Crystal record: Ru3PtNi2 (P3m1)

The starting structure is that of Ru (P6_3/mmc), with 1/3 of the Ru replaced by Ni and 1/6 of the Ru replaced by Pt in one ordered arrangement.

VASP relaxed the cell in PBEsol, with PBE PAW potentials (Ni, Ru_pv, Pt), a 450 eV cutoff, Gaussian smearing of 0.1 eV. That geometry also served for the hybrid HSE06 (our DFT code).

Computing times, on virtual CPUs of a shared AMD EPYC server
Method | k-points | One run
PBEsol (VASP) | 17×17×3 | not given
MS-PBEl (VASP) | 17×17×3 | not given
r2SCAN (our DFT code) | 17×17×3 | 3.4 min on 1 CPU
HSE06 (our DFT code) | 14×14×3 | 2.5 min on 12 CPUs
PBEsol+DMFT (w2dynamics) | 22×22×4 | not given
One run is the wall time to compute the 6-atom cell from scratch, at fixed geometry with those k-points, plus any analysis of its bands, orbitals and charges, which differs between methods. DMFT's k-points and times are for primitive cells, which can have fewer atoms, and one run covers its bands and all the iterations of its loop.

The anisotropy is the energy with the spins across an axis, as a mean over such directions, less that with them along it. Here that axis is the crystal's main axis of symmetry. It is the spin-orbit part alone, with no dipolar or shape energy, for a perfectly ordered crystal at 0 K, from the magnetic force theorem on a finer k-mesh than the one listed (in the first method, 28×28×5). In tests on 17 metals, PBEsol gave the measured sign for 16, but came within a factor of two for only 10. HSE06 tends to make a metal's bands too wide and its moments too large, so a GGA is often nearer to measurement. The spins were started parallel, and another order may lie lower.

Trigonal, P3m1 (No. 156), with a = 2.670 Å, c = 12.483 Å
Ni 1b (1/3, 2/3, 0.2525), 1a (0, 0, 0.4036)
Ru 1a (0, 0, 0.0906), 1a (0, 0, 0.7566), 1b (1/3, 2/3, 0.9232)
Pt 1b (1/3, 2/3, 0.5735)

At 0 K, the machine-learned potential SevenNet-l3i5 finds no imaginary vibration at the zone centre. In PBEsol it is unstable against its elements.

Method | Formation energy (eV/atom) | Spin moment per atom (μB) | Volume per atom (Å³) | Magnetocrystalline anisotropy (positive for an easy axis), in meV/atom
PBEsol | 0.060 | 0.18 | 12.84 | 0.060
HSE06 | n/a | 0.50 | n/a | n/a

It has no band gap in PBEsol, and the states at the Fermi level are mainly Ni d and Ru d. It has none in HSE06 either. With levels on about a quarter more k-points along each axis than its usual fine mesh, PBEsol gives a magnetocrystalline anisotropy (positive for an easy axis) of 0.045 meV/atom. The hybrid HISS in our DFT code has no result, as its electronic state failed the program's own checks. RPA@PBEsol in the program VASP has no result, as its orbitals don't keep the cell's spin state. Dynamical mean-field theory (PBEsol+DMFT in w2dynamics; U = 8.5 eV and J = 0.93 eV on Ni d; U = 4.7 eV and J = 0.62 eV on Ru d) describes the paramagnet at 600 K. Such results depend on U and J. The paramagnet is a Fermi liquid. It has a mass enhancement of 1.7 and no large unscreened d moment.